Ba2Pt4In3Ga (P-4m2)

The starting structure is a calculated one from the Alexandria database (agm004517862).

Method
Structure relaxed by PBEsol in the program VASP. Relaxed separately: the machine-learned potential PET-OMat-S, r2SCAN (GPAW) and TM (VASP).

Computing times, on virtual CPUs of a shared Intel Xeon server
Method | k-points | One run
PBEsol (VASP) | 7×7×3 | not given
r2SCAN (GPAW) | 7×7×3 | 8.3 min on 8 CPUs
TM (VASP) | 7×7×3 | not given
PET-OMat-S | n/a | under 1 s on 1 CPU
One run is the wall time to compute the 10-atom cell from scratch, at fixed geometry with those k-points, plus any analysis of its bands, orbitals and charges, which differs between methods.

A machine-learned potential finds that this structure, once disturbed, distorts and gains at least 11 meV per atom. TM is Tao and Mo's meta-GGA, which comes from an expansion of the density matrix. The density of states is a broadened average over interpolated bands, and can be 20% or more from the value at the Fermi level itself.

Structure
The crystal is tetragonal, P-4m2 (No. 115), with a = 4.707 Å, c = 10.458 Å. Its sites are Ga 1d (0, 0, 1/2); In 1c (1/2, 1/2, 1/2), 2g (1/2, 0, 0.1246); Ba 2g (0, 1/2, 0.2421); Pt 1a (0, 0, 0), 1b (1/2, 1/2, 0), 2g (1/2, 0, 0.3820).

Stability
At 0 K, PET-OMat-S finds it unstable, with imaginary vibration at the zone centre (down to 33i cm⁻¹).

Properties
Formation energy (eV/atom): PBEsol gives −0.656, PET-OMat-S gives −0.675, r2SCAN gives −0.785, TM gives −0.602
Volume per atom (Å³): PBEsol gives 23.17, PET-OMat-S gives 24.59, r2SCAN gives 23.85, TM gives 23.23
Density of states at E_F (states/eV per atom): PBEsol gives 0.61, r2SCAN gives 0.59, TM gives 0.63

It has no band gap in PBEsol. With 9×9×4 k-points in place of 7×7×3, PBEsol gives a density of states at E_F of 0.56 states/eV per atom.